Relaxed structures: Sr6Rh2Ag

Films of Sr6Rh2Ag with (11-20) faces were cut to different thicknesses. Each has the bulk's composition, and bare surfaces. Indices refer to the conventional cell of the ordered crystal (P-31m). The in-plane lattice was held at the bulk's, and all atoms relaxed.

Sr6Rh2Ag (P-31m), relaxed in PBEsol:
{"group": "P-31m", "cell": {"a": 7.357, "c": 7.125}, "sites": [["Ag", "1b", 0, 0, 0.5], ["Rh", "2c", "1/3", "2/3", 0], ["Sr", "6k", 0, 0.3486, 0.2295]]}

The (11-20) surface of Sr6Rh2Ag (P-31m), 3.7 Å film, relaxed in r2SCAN:
9
Lattice="7.2466 0 0 0 12.9387 0 0 0 15.5647" pbc="T T F"
Sr 1.716 4.101 6.81
Sr 1.716 8.838 6.81
Sr 1.706 0 7.107
Rh 0 2.234 7.782
Ag 3.623 6.469 7.782
Rh 0 10.705 7.782
Sr 5.54 0 8.458
Sr 5.531 4.101 8.754
Sr 5.531 8.838 8.754

The (11-20) surface of Sr6Rh2Ag (P-31m), 3.7 Å film, relaxed in PBEsol:
9
Lattice="7.1254 0 0 0 12.7425 0 0 0 15.5647" pbc="T T F"
Sr 1.686 4.044 6.813
Sr 1.686 8.699 6.813
Sr 1.671 0 7.01
Rh 0 2.18 7.782
Ag 3.563 6.371 7.782
Rh 0 10.562 7.782
Sr 5.454 0 8.555
Sr 5.439 4.044 8.752
Sr 5.439 8.699 8.752

The (11-20) surface of Sr6Rh2Ag (P-31m), 7.4 Å film, relaxed in r2SCAN:
18
Lattice="7.2466 0 0 0 12.9387 0 0 0 19.2432" pbc="T T F"
Sr 1.536 4.221 6.593
Sr 1.536 8.717 6.593
Sr 2.363 0 7.815
Sr 5.082 3.577 8.261
Ag 3.55 6.469 8.261
Sr 5.082 9.362 8.261
Rh 0.676 2.604 8.648
Rh 0.676 10.335 8.648
Sr 6.542 0 9.552
Sr 0.704 6.469 9.691
Rh 6.571 3.866 10.595
Rh 6.571 9.073 10.595
Ag 3.696 0 10.982
Sr 2.164 2.892 10.982
Sr 2.164 10.046 10.982
Sr 4.884 6.469 11.429
Sr 5.711 2.248 12.65
Sr 5.711 10.691 12.65

The (11-20) surface of Sr6Rh2Ag (P-31m), 7.4 Å film, relaxed in PBEsol:
18
Lattice="7.1254 0 0 0 12.7425 0 0 0 19.2432" pbc="T T F"
Sr 1.544 4.169 6.628
Sr 1.544 8.574 6.628
Sr 2.339 0 7.817
Sr 4.991 3.46 8.279
Ag 3.529 6.371 8.322
Sr 4.991 9.283 8.279
Rh 0.689 2.556 8.646
Rh 0.689 10.186 8.646
Sr 6.49 0 9.624
Sr 0.635 6.371 9.619
Rh 6.437 3.815 10.598
Rh 6.437 8.928 10.598
Ag 3.597 0 10.921
Sr 2.134 2.912 10.964
Sr 2.134 9.831 10.964
Sr 4.786 6.371 11.426
Sr 5.581 2.202 12.615
Sr 5.581 10.54 12.615

The (11-20) surface of Sr6Rh2Ag (P-31m), 11.0 Å film, relaxed in r2SCAN:
27
Lattice="7.2466 0 0 0 12.9387 0 0 0 22.9218" pbc="T T F"
Sr 1.552 0 6.646
Sr 1.647 4.175 6.668
Sr 1.647 8.764 6.668
Rh 0.159 2.175 7.792
Ag 3.601 6.469 7.832
Rh 0.159 10.764 7.792
Sr 5.552 0 8.728
Sr 5.606 4.195 9.015
Sr 5.606 8.744 9.015
Sr 1.668 2.231 10.235
Sr 1.668 10.708 10.235
Sr 1.696 6.469 10.378
Ag 3.623 0 11.461
Rh 0 4.337 11.461
Rh 0 8.601 11.461
Sr 5.551 6.469 12.543
Sr 5.579 2.231 12.686
Sr 5.579 10.708 12.686
Sr 1.64 4.195 13.906
Sr 1.64 8.744 13.906
Sr 1.695 0 14.194
Rh 7.087 2.175 15.13
Ag 3.646 6.469 15.09
Rh 7.087 10.764 15.13
Sr 5.695 0 16.276
Sr 5.6 4.175 16.254
Sr 5.6 8.764 16.254

The (11-20) surface of Sr6Rh2Ag (P-31m), 11.0 Å film, relaxed in PBEsol:
27
Lattice="7.1254 0 0 0 12.7425 0 0 0 22.9218" pbc="T T F"
Sr 1.543 0 6.723
Sr 1.605 4.101 6.718
Sr 1.605 8.642 6.718
Ag 3.527 6.371 7.824
Rh 0.141 2.138 7.866
Rh 0.141 10.604 7.866
Sr 5.44 0 8.782
Sr 5.483 4.139 9.06
Sr 5.483 8.604 9.06
Sr 1.638 2.197 10.264
Sr 1.638 10.546 10.264
Sr 1.676 6.371 10.359
Ag 3.563 0 11.461
Rh 0 4.292 11.461
Rh 0 8.45 11.461
Sr 5.45 6.371 12.563
Sr 5.487 2.197 12.657
Sr 5.487 10.546 12.657
Sr 1.643 4.139 13.862
Sr 1.643 8.604 13.862
Sr 1.685 0 14.14
Rh 6.985 2.138 15.056
Ag 3.599 6.371 15.098
Rh 6.985 10.604 15.056
Sr 5.582 0 16.198
Sr 5.52 4.101 16.204
Sr 5.52 8.642 16.204

The (11-20) surface of Sr6Rh2Ag (P-31m), 14.7 Å film, relaxed in r2SCAN:
36
Lattice="7.2466 0 0 0 12.9387 0 0 0 26.6004" pbc="T T F"
Sr 1.61 4.192 6.63
Sr 1.61 8.747 6.63
Sr 1.579 0 6.653
Rh 0.164 2.182 7.777
Ag 3.587 6.469 7.806
Rh 0.164 10.756 7.777
Sr 5.575 0 8.703
Sr 5.567 4.173 9.002
Sr 5.567 8.766 9.002
Sr 1.667 2.238 10.218
Sr 1.667 10.701 10.218
Sr 1.634 6.469 10.321
Ag 3.695 0 11.405
Rh 7.208 4.333 11.438
Rh 7.208 8.606 11.438
Sr 5.514 6.469 12.528
Sr 5.609 2.245 12.733
Sr 5.609 10.694 12.733
Sr 1.638 4.225 13.868
Sr 1.638 8.714 13.868
Sr 1.733 0 14.073
Rh 0.039 2.136 15.162
Ag 3.552 6.469 15.195
Rh 0.039 10.802 15.162
Sr 5.612 0 16.28
Sr 5.579 4.231 16.382
Sr 5.579 8.707 16.382
Sr 1.68 2.296 17.598
Sr 1.68 10.642 17.598
Sr 1.671 6.469 17.897
Ag 3.66 0 18.795
Rh 7.082 4.287 18.823
Rh 7.082 8.652 18.823
Sr 5.668 6.469 19.947
Sr 5.636 2.277 19.97
Sr 5.636 10.661 19.97

The (11-20) surface of Sr6Rh2Ag (P-31m), 14.7 Å film, relaxed in PBEsol:
36
Lattice="7.1254 0 0 0 12.7425 0 0 0 26.6004" pbc="T T F"
Sr 1.557 4.137 6.716
Sr 1.557 8.606 6.716
Sr 1.604 0 6.778
Ag 3.53 6.371 7.826
Rh 0.166 2.145 7.889
Rh 0.166 10.598 7.889
Sr 5.491 0 8.786
Sr 5.433 4.098 9.068
Sr 5.433 8.644 9.068
Sr 1.647 2.204 10.285
Sr 1.596 6.371 10.323
Sr 1.647 10.539 10.285
Ag 3.641 0 11.423
Rh 7.072 4.275 11.456
Rh 7.072 8.467 11.456
Sr 5.391 6.371 12.539
Sr 5.515 2.201 12.75
Sr 5.515 10.541 12.75
Sr 1.611 4.17 13.85
Sr 1.611 8.572 13.85
Sr 1.734 0 14.061
Rh 0.054 2.096 15.144
Rh 0.054 10.647 15.144
Ag 3.484 6.371 15.177
Sr 5.53 0 16.277
Sr 5.478 4.167 16.315
Sr 5.478 8.575 16.315
Sr 1.692 2.273 17.532
Sr 1.692 10.469 17.532
Sr 1.634 6.371 17.815
Rh 6.959 4.227 18.712
Rh 6.959 8.516 18.712
Ag 3.595 0 18.774
Sr 5.521 6.371 19.823
Sr 5.568 2.235 19.885
Sr 5.568 10.508 19.885
